Relaxed structures: NbW2Mo

Hydrostatic pressure was applied to NbW2Mo. The atoms and the lattice relaxed at each pressure.

NbW2Mo (Pm), at 2 GPa, relaxed in r2SCAN (VASP):
{"group": "Pm", "cell": {"a": 2.756, "b": 4.501, "c": 5.297, "beta": 99.92}, "sites": [["Mo", "1b", 0.75, 0.5, 0.2488], ["Nb", "1a", 0.5041, 0, 0.4993], ["W", "1a", 0.9973, 0, 0.999], ["W", "1b", 0.2487, 0.5, 0.7529]]}

NbW2Mo (Pm), at 2 GPa, relaxed in PBE (GPAW):
{"group": "Pm", "cell": {"a": 2.764, "b": 4.511, "c": 5.305, "beta": 99.95}, "sites": [["Mo", "1b", 0.7496, 0.5, 0.2488], ["Nb", "1a", 0.5038, 0, 0.4993], ["W", "1a", 0.9975, 0, 0.9991], ["W", "1b", 0.2491, 0.5, 0.7528]]}

NbW2Mo (Pm), at 4 GPa, relaxed in r2SCAN (VASP):
{"group": "Pm", "cell": {"a": 2.75, "b": 4.491, "c": 5.284, "beta": 99.92}, "sites": [["Mo", "1b", 0.7498, 0.5, 0.2488], ["Nb", "1a", 0.5041, 0, 0.4993], ["W", "1a", 0.9972, 0, 0.9991], ["W", "1b", 0.2488, 0.5, 0.7528]]}

NbW2Mo (Pm), at 4 GPa, relaxed in PBE (GPAW):
{"group": "Pm", "cell": {"a": 2.757, "b": 4.5, "c": 5.292, "beta": 99.96}, "sites": [["Mo", "1b", 0.7495, 0.5, 0.2489], ["Nb", "1a", 0.5038, 0, 0.4993], ["W", "1a", 0.9974, 0, 0.9992], ["W", "1b", 0.2493, 0.5, 0.7527]]}

NbW2Mo (Pm), at 6 GPa, relaxed in r2SCAN (VASP):
{"group": "Pm", "cell": {"a": 2.744, "b": 4.481, "c": 5.272, "beta": 99.92}, "sites": [["Mo", "1b", 0.7497, 0.5, 0.2489], ["Nb", "1a", 0.5041, 0, 0.4992], ["W", "1a", 0.9972, 0, 0.9991], ["W", "1b", 0.249, 0.5, 0.7528]]}

NbW2Mo (Pm), at 6 GPa, relaxed in PBE (GPAW):
{"group": "Pm", "cell": {"a": 2.75, "b": 4.49, "c": 5.279, "beta": 99.96}, "sites": [["Mo", "1b", 0.7494, 0.5, 0.249], ["Nb", "1a", 0.5038, 0, 0.4992], ["W", "1a", 0.9974, 0, 0.9992], ["W", "1b", 0.2494, 0.5, 0.7526]]}
